Hf3Sb (Pm-3n)

Hf3Sb was built from Ti3Ir (Pm-3n) by replacing Ir by Sb, then replacing Ti by Hf.

We optimised the atoms and lattice with plane-wave r2SCAN in our DFT code, keeping the symmetry. For comparison we relaxed it with the hybrid HSE06 (our DFT code), PBEsol (our DFT code) and the machine-learned potential PET-MAD-S 1.6.

Computing times, on virtual CPUs of a shared AMD EPYC server
Method | k-points | One run
r2SCAN (our DFT code) | 8×8×8 | 59 s on 1 CPU
r2SCAN (VASP) | 8×8×8 | not given
PBEsol (our DFT code) | 8×8×8 | 36 s on 1 CPU
r2SCAN+D3(BJ) (our DFT code) | 8×8×8 | 35 s on 1 CPU
OFR2 (VASP) | 8×8×8 | not given
HSE06 (our DFT code) | 7×7×7 | 44 s on 12 CPUs
PET-MAD-S 1.6 | n/a | under 1 s on 1 CPU
One run is the wall time to compute the 8-atom cell from scratch, at fixed geometry with those k-points, plus any analysis of its bands, orbitals and charges, which differs between methods.

HSE06 tends to make a metal's bands too wide and its moments too large, so a GGA is often nearer to measurement. The density of states is a broadened average over interpolated bands, and can be 20% or more from the value at the Fermi level itself.

The crystal is cubic (Pm-3n). Its primitive cell in POSCAR format:
Hf3Sb
1.0
5.5513 0 0
0 5.5513 0
0 0 5.5513
Hf Sb
6 2
Direct
0.25 0 0.5
0.75 0 0.5
0.5 0.75 0
0.5 0.25 0
0 0.5 0.75
0 0.5 0.25
0 0 0
0.5 0.5 0.5

Property | r2SCAN | HSE06 | PBEsol | PET-MAD-S 1.6
Formation energy (eV/atom) | −0.292 | −0.274 | −0.305 | −0.358
Volume per atom (Å³) | 21.38 | 21.57 | 20.83 | 21.32
Bulk modulus (GPa) | n/a | 116 | 121 | 116
Density of states at E_F (states/eV per atom) | 1.11 | 0.96 | 1.16 | n/a
Highest phonon at Γ (cm⁻¹) | 202 | 209 | 200 | 202

It has no band gap in r2SCAN, and the states at the Fermi level are mainly Hf d. It has none in HSE06 either.

At 0 K, r2SCAN finds no imaginary vibration at the zone centre.